Relaxed structures: TaVC

In TaVC, one C atom in 9 was replaced by B, N or O. All runs used one cell of 27 atoms, in which the atoms and the lattice relaxed.

B substituting for C in TaVC (P3m1), 1 in 9, relaxed in PBE (VASP):
{"group": "R3m", "cell": {"a": 9.094, "c": 14.261}, "sites": [["B", "3a", 0, 0, 0.9916], ["C", "3a", 0, 0, 0.3293], ["C", "3a", 0, 0, 0.6614], ["C", "18c", 0.0002, 0.3338, 0.9952], ["Ta", "9b", 0.2218, 0.4436, 0.7537], ["Ta", "9b", 0.2219, 0.1109, 0.7529], ["Ta", "9b", 0.2219, 0.4438, 0.087], ["V", "9b", 0.1041, 0.552, 0.5835], ["V", "9b", 0.1104, 0.5552, 0.2522], ["V", "9b", 0.1107, 0.2214, 0.2528]]}

N substituting for C in TaVC (P3m1), 1 in 9, relaxed in PBE (VASP):
{"group": "R3m", "cell": {"a": 9.069, "c": 14.195}, "sites": [["C", "3a", 0, 0, 0.328], ["C", "3a", 0, 0, 0.6617], ["C", "18c", 0.0003, 0.3335, 0.6614], ["N", "3a", 0, 0, 0.9958], ["Ta", "9b", 0.222, 0.444, 0.7533], ["Ta", "9b", 0.222, 0.111, 0.4197], ["Ta", "9b", 0.2221, 0.4442, 0.4199], ["V", "9b", 0.1106, 0.2211, 0.9188], ["V", "9b", 0.111, 0.2219, 0.5852], ["V", "9b", 0.1111, 0.5555, 0.9184]]}

O substituting for C in TaVC (P3m1), 1 in 9, relaxed in PBE (VASP):
{"group": "R3m", "cell": {"a": 9.082, "c": 14.172}, "sites": [["C", "3a", 0, 0, 0.3284], ["C", "3a", 0, 0, 0.6617], ["C", "18c", 0.0007, 0.3338, 0.6615], ["O", "3a", 0, 0, 0.9951], ["Ta", "9b", 0.2203, 0.4407, 0.7549], ["Ta", "9b", 0.2221, 0.4442, 0.4195], ["Ta", "9b", 0.2222, 0.1111, 0.4197], ["V", "9b", 0.1064, 0.5532, 0.5837], ["V", "9b", 0.1109, 0.2218, 0.2522], ["V", "9b", 0.1111, 0.5555, 0.2521]]}
